Relaxed structures from a DFT study of GaN (P63mc) with S on 2.78% of the N sites (1.2×10²¹ cm⁻³); periodic array of neutral dopants, at the undoped r2SCAN lattice

They can include metastable forms, forms that only their symmetry keeps from distorting, and reference structures, such as a clean host or a free molecule. Many lattices were held, and may come from another functional.

A doped cell (36 Ga, 35 N and 1 S atoms), relaxed in r2SCAN on the undoped crystal's lattice:
72
Lattice="4.7758 -8.2719 0 -4.7758 -8.2719 0 0 0 -10.3689" pbc="T T T"
Ga 0 -3.676 -10.36
S 0 -14.706 -8.446
N -1.613 -11.925 -8.424
N 1.613 -11.925 -8.424
N -3.174 -9.221 -8.425
N 0 -9.191 -8.416
N 3.174 -9.221 -8.424
N -1.561 -6.427 -8.425
N 1.561 -6.428 -8.424
N 0 -3.676 -8.411
Ga -1.59 -10.109 -7.775
Ga 1.59 -10.109 -7.775
Ga 0 -7.355 -7.775
Ga -1.586 -4.592 -7.769
Ga 1.586 -4.592 -7.769
Ga 0 -1.845 -7.77
Ga 0 -12.606 -7.67
Ga -2.957 -7.484 -7.671
Ga 2.957 -7.484 -7.67
N 0 -12.84 -5.772
N -1.591 -10.11 -5.825
N 1.591 -10.11 -5.825
N -3.161 -7.366 -5.773
N 0 -7.354 -5.825
N 3.16 -7.366 -5.772
N -1.592 -4.595 -5.823
N 1.592 -4.595 -5.823
N 0 -1.839 -5.823
Ga 0 -14.706 -5.192
Ga -1.616 -11.935 -5.159
Ga 1.615 -11.935 -5.16
Ga -3.184 -9.218 -5.16
Ga 0 -9.191 -5.179
Ga 3.184 -9.218 -5.16
Ga -1.569 -6.42 -5.16
Ga 1.569 -6.42 -5.16
Ga 0 -3.676 -5.178
N 0 -14.706 -3.232
N -1.608 -11.94 -3.226
N 1.608 -11.94 -3.226
N -3.185 -9.209 -3.227
N 0 -9.191 -3.231
N 3.185 -9.209 -3.226
N -1.577 -6.424 -3.227
N 1.577 -6.424 -3.226
N 0 -3.676 -3.226
Ga 0 -12.838 -2.647
Ga -1.588 -10.108 -2.584
Ga 1.588 -10.108 -2.584
Ga -3.158 -7.368 -2.647
Ga 0 -7.357 -2.584
Ga 3.158 -7.368 -2.647
Ga -1.586 -4.592 -2.579
Ga 1.586 -4.592 -2.579
Ga 0 -1.845 -2.58
N 0 -12.831 -0.696
N -3.153 -7.371 -0.696
N 3.153 -7.371 -0.696
N -1.589 -10.109 -0.638
N 1.59 -10.109 -0.637
N 0 -7.356 -0.638
N -1.592 -4.595 -0.629
N 1.592 -4.596 -0.629
N 0 -1.838 -0.629
Ga 0 -14.705 -0.342
Ga -1.593 -11.945 -0.012
Ga 1.593 -11.945 -0.013
Ga -3.181 -9.194 -0.013
Ga 0 -9.191 -0.002
Ga 3.181 -9.193 -0.013
Ga -1.589 -6.435 -0.013
Ga 1.588 -6.435 -0.013
